Trigonal FeAuF6 from first principles

FeAuF6 was modelled from RuAuF6 (R-3) by replacing Ru by Fe.

How was it computed?
Structure relaxed by r2SCAN in our DFT code. Relaxed separately: the hybrid HSE06 (our DFT code) and PBEsol (our DFT code).

Computing times, on virtual CPUs of a shared Intel Xeon server
Method | k-points | One run
r2SCAN (our DFT code) | 9×9×9 | 3.1 min on 1 CPU
PBEsol (our DFT code) | 9×9×9 | 2.5 min on 1 CPU
r2SCAN+rVV10 (our DFT code) | 9×9×9 | 2.8 min on 1 CPU
HSE06 (our DFT code) | 9×9×9 | 89 s on 16 CPUs
PBE0 (VASP) | 3×3×3 | not given
RPA@r2SCAN (VASP) | n/a | not given
One run is the wall time to compute the 8-atom cell from scratch, at fixed geometry with those k-points, plus any analysis of its bands, orbitals and charges, which differs between methods. Semilocal runs correct the energies, forces and stresses of PBE0 (VASP) for a coarse k-mesh, and a single run's time leaves them out. The RPA's time for a cell covers about twenty starts of its program, on the primitive cell and several k-meshes, which count as one run.

Bulk FeAuF6 was computed with parallel spins. At its relaxed geometry under PBEsol, the lower of two antiparallel starts ends about 145 meV per magnetic atom higher, and no other order was tried.

Where are the atoms?
The crystal is trigonal, R-3 (No. 148, hexagonal axes), with a = 5.180 Å, c = 14.085 Å. Its sites are F 18f (0.0493, 0.3518, 0.0880); Fe 3b (0, 0, 1/2); Au 3a (0, 0, 0).

What does the calculation predict?
Band gap (eV): r2SCAN gives 1.22, HSE06 gives 2.57, PBEsol gives 0.29
Formation energy (eV/atom): r2SCAN gives −1.811, HSE06 gives −1.750, PBEsol gives −1.513
Spin moment per atom (μB): r2SCAN gives 0.38, HSE06 gives 0.38, PBEsol gives 0.38
Volume per atom (Å³): r2SCAN gives 13.64, HSE06 gives 14.61, PBEsol gives 14.74
Bulk modulus (GPa): PBEsol gives 16
Harmonic-mean electron mass (m_e): r2SCAN gives 2.614

In r2SCAN the valence edge is mainly F p and Au d; the conduction edge is mainly Au d and F p. Local-orbital vdW-DF-C09 in the program SIESTA disagrees on the harmonic-mean electron mass, giving 1.314 m_e. PBE0 typically makes a semiconductor's gap 0.5 eV too wide. The hybrid PBE0 in the program VASP disagrees on the band gap, giving 3.38 eV.

What is known of its stability?
At 0 K, r2SCAN finds no imaginary vibration at the zone centre, though the machine-learned potential MACE-MPA-0 finds it unstable, with imaginary vibration at the zone centre (down to 76i cm⁻¹). The RPA's numerical error is about 5 meV per atom in a crystal with a clear gap and 15 in one without (40 in a magnetic metal), or at times three times that, so it doesn't resolve smaller differences. Its formation energies count from magnetic elements whose own energies can be 0.1 to 0.2 eV per atom off. In RPA@r2SCAN (VASP), at the r2SCAN geometry, this crystal's formation energy from the elements is −1.571 eV/atom.